Relaxed structures: Ni2Cu4Al9

One point defect at a time was put into Ni2Cu4Al9: Cu vacancy (next to 8 Al and 3 Cu); Al-on-Cu antisite (next to 8 Al and 3 Cu); Ni interstitial. The perfect cell has 45 atoms. Its lattice was held, and the atoms relaxed.

A neutral Cu vacancy (next to 8 Al and 3 Cu) in Ni2Cu4Al9 (P-3m1), 45-atom cell, relaxed in r2SCAN:
{"group": "P31m", "cell": {"a": 7.081, "c": 14.684}, "sites": [["Al", "1a", 0, 0, 0.1121], ["Al", "1a", 0, 0, 0.4535], ["Al", "1a", 0, 0, 0.7866], ["Al", "2b", "1/3", "2/3", 0.1202], ["Al", "2b", "1/3", "2/3", 0.4541], ["Al", "2b", "1/3", "2/3", 0.7816], ["Al", "3c", 0, 0.3302, 0.8813], ["Al", "3c", 0, 0.3329, 0.5468], ["Al", "3c", 0, 0.3329, 0.2188], ["Al", "3c", 0, 0.6669, 0.6523], ["Al", "3c", 0, 0.667, 0.348], ["Al", "3c", 0, 0.6855, 0.996], ["Cu", "1a", 0, 0, 0.2831], ["Cu", "2b", "1/3", "2/3", 0.2858], ["Cu", "2b", "1/3", "2/3", 0.9499], ["Cu", "3c", 0, 0.3333, 0.7153], ["Cu", "3c", 0, 0.3411, 0.051], ["Ni", "1a", 0, 0, 0.6195], ["Ni", "2b", "1/3", "2/3", 0.6189], ["Ni", "3c", 0, 0.3333, 0.3824]]}

A neutral Cu vacancy (next to 8 Al and 3 Cu) in Ni2Cu4Al9 (P-3m1), 45-atom cell, relaxed in PBEsol:
{"group": "P31m", "cell": {"a": 7.072, "c": 14.667}, "sites": [["Al", "1a", 0, 0, 0.1123], ["Al", "1a", 0, 0, 0.4538], ["Al", "1a", 0, 0, 0.7874], ["Al", "2b", "1/3", "2/3", 0.1207], ["Al", "2b", "1/3", "2/3", 0.4544], ["Al", "2b", "1/3", "2/3", 0.7819], ["Al", "3c", 0, 0.3317, 0.8809], ["Al", "3c", 0, 0.3327, 0.2185], ["Al", "3c", 0, 0.3329, 0.5467], ["Al", "3c", 0, 0.6669, 0.6527], ["Al", "3c", 0, 0.6671, 0.3478], ["Al", "3c", 0, 0.6874, 0.9952], ["Cu", "1a", 0, 0, 0.2834], ["Cu", "2b", "1/3", "2/3", 0.2863], ["Cu", "2b", "1/3", "2/3", 0.9508], ["Cu", "3c", 0, 0.3331, 0.7149], ["Cu", "3c", 0, 0.3425, 0.0504], ["Ni", "1a", 0, 0, 0.62], ["Ni", "2b", "1/3", "2/3", 0.6192], ["Ni", "3c", 0, 0.3333, 0.3821]]}

A neutral Al-on-Cu antisite (next to 8 Al and 3 Cu) in Ni2Cu4Al9 (P-3m1), 45-atom cell, relaxed in r2SCAN:
{"group": "P31m", "cell": {"a": 7.081, "c": 14.684}, "sites": [["Al", "1a", 0, 0, 0.1269], ["Al", "1a", 0, 0, 0.4541], ["Al", "1a", 0, 0, 0.7763], ["Al", "1a", 0, 0, 0.9487], ["Al", "2b", "1/3", "2/3", 0.121], ["Al", "2b", "1/3", "2/3", 0.4534], ["Al", "2b", "1/3", "2/3", 0.7779], ["Al", "3c", 0, 0.3339, 0.5453], ["Al", "3c", 0, 0.3351, 0.2208], ["Al", "3c", 0, 0.3441, 0.8773], ["Al", "3c", 0, 0.6537, 0.006], ["Al", "3c", 0, 0.6663, 0.6498], ["Al", "3c", 0, 0.6665, 0.349], ["Cu", "1a", 0, 0, 0.2879], ["Cu", "2b", "1/3", "2/3", 0.2852], ["Cu", "2b", "1/3", "2/3", 0.9466], ["Cu", "3c", 0, 0.323, 0.0519], ["Cu", "3c", 0, 0.3338, 0.7132], ["Ni", "1a", 0, 0, 0.6164], ["Ni", "2b", "1/3", "2/3", 0.6165], ["Ni", "3c", 0, 0.3335, 0.3825]]}

A neutral Al-on-Cu antisite (next to 8 Al and 3 Cu) in Ni2Cu4Al9 (P-3m1), 45-atom cell, relaxed in PBEsol:
{"group": "P31m", "cell": {"a": 7.072, "c": 14.667}, "sites": [["Al", "1a", 0, 0, 0.1272], ["Al", "1a", 0, 0, 0.4544], ["Al", "1a", 0, 0, 0.7766], ["Al", "1a", 0, 0, 0.9489], ["Al", "2b", "1/3", "2/3", 0.1212], ["Al", "2b", "1/3", "2/3", 0.4536], ["Al", "2b", "1/3", "2/3", 0.7783], ["Al", "3c", 0, 0.3339, 0.545], ["Al", "3c", 0, 0.3352, 0.2203], ["Al", "3c", 0, 0.345, 0.8771], ["Al", "3c", 0, 0.6533, 0.0068], ["Al", "3c", 0, 0.6664, 0.6499], ["Al", "3c", 0, 0.6665, 0.3488], ["Cu", "1a", 0, 0, 0.2885], ["Cu", "2b", "1/3", "2/3", 0.2856], ["Cu", "2b", "1/3", "2/3", 0.9474], ["Cu", "3c", 0, 0.3224, 0.0512], ["Cu", "3c", 0, 0.3339, 0.7127], ["Ni", "1a", 0, 0, 0.6166], ["Ni", "2b", "1/3", "2/3", 0.6168], ["Ni", "3c", 0, 0.3336, 0.3821]]}

A neutral Ni interstitial in Ni2Cu4Al9 (P-3m1), 45-atom cell, relaxed in r2SCAN:
46
Lattice="0 7.0805 0 -6.1319 3.5403 0 0 0 14.6839" pbc="T T T"
Al -2.088 3.518 0.043
Al -4.129 7.054 0.043
Cu -4.15 4.685 0.805
Cu -0.041 4.718 0.801
Cu -2.066 8.226 0.801
Al -0.046 2.4 1.783
Al -2.135 5.848 1.804
Al -4.077 9.381 1.783
Cu -0.028 7.064 2.55
Al -0.102 4.643 3.304
Al -4.034 4.751 3.304
Al -2.162 8.211 3.304
Cu -0.049 2.29 4.232
Ni -2.056 5.894 4.222
Cu -4.173 9.434 4.232
Al -2.09 3.545 5.112
Al -4.107 7.038 5.112
Al -0.075 7.037 5.198
Ni -4.15 4.685 5.678
Ni -0.025 4.68 5.679
Ni -2.092 8.259 5.679
Al -0.045 2.341 6.705
Al -2.096 5.87 6.678
Al -4.127 9.412 6.705
Al -4.133 4.694 8.063
Al -0.047 4.7 8.062
Al -2.085 8.23 8.062
Ni -0.045 2.336 9.117
Ni -2.089 5.875 9.1
Ni -4.131 9.414 9.117
Al -2.088 3.515 9.597
Al -4.132 7.055 9.597
Al -0.044 7.055 9.607
Cu -4.131 4.695 10.528
Cu -0.044 4.696 10.527
Cu -2.088 8.235 10.527
Al -0.043 2.329 11.493
Al -2.082 5.878 11.489
Al -4.137 9.419 11.493
Al -4.121 4.701 12.956
Al -0.044 4.688 12.955
Al -2.094 8.239 12.955
Cu -0.043 2.342 13.938
Cu -2.092 5.873 13.946
Cu -4.125 9.412 13.938
Al -0.043 7.056 14.62

A neutral Ni interstitial in Ni2Cu4Al9 (P-3m1), 45-atom cell, relaxed in PBEsol:
46
Lattice="0 7.0722 0 -6.1247 3.5361 0 0 0 14.6669" pbc="T T T"
Al -2.085 3.514 0.043
Al -4.124 7.046 0.043
Cu -4.148 4.678 0.795
Cu -0.04 4.716 0.791
Cu -2.061 8.216 0.791
Al -0.046 2.397 1.786
Al -2.132 5.842 1.804
Al -4.071 9.37 1.786
Cu -0.027 7.057 2.56
Al -0.1 4.631 3.295
Al -4.025 4.748 3.294
Al -2.164 8.206 3.295
Cu -0.048 2.279 4.231
Ni -2.047 5.89 4.22
Cu -4.176 9.427 4.231
Al -2.088 3.541 5.099
Al -4.102 7.03 5.099
Al -0.076 7.028 5.214
Ni -4.146 4.679 5.666
Ni -0.024 4.673 5.668
Ni -2.09 8.251 5.668
Al -0.045 2.345 6.7
Al -2.102 5.859 6.672
Al -4.116 9.397 6.7
Al -0.047 4.699 8.049
Al -2.079 8.218 8.049
Al -4.132 4.686 8.05
Ni -0.045 2.333 9.11
Ni -2.087 5.867 9.093
Ni -4.126 9.403 9.11
Al -2.086 3.511 9.587
Al -4.127 7.046 9.587
Al -0.044 7.047 9.602
Cu -4.125 4.69 10.51
Cu -0.044 4.689 10.508
Cu -2.086 8.225 10.508
Al -0.043 2.325 11.485
Al -2.079 5.872 11.48
Al -4.133 9.408 11.485
Al -4.114 4.697 12.935
Al -0.044 4.68 12.934
Al -2.094 8.23 12.934
Cu -0.043 2.34 13.932
Cu -2.089 5.866 13.939
Cu -4.12 9.401 13.932
Al -0.043 7.048 14.596
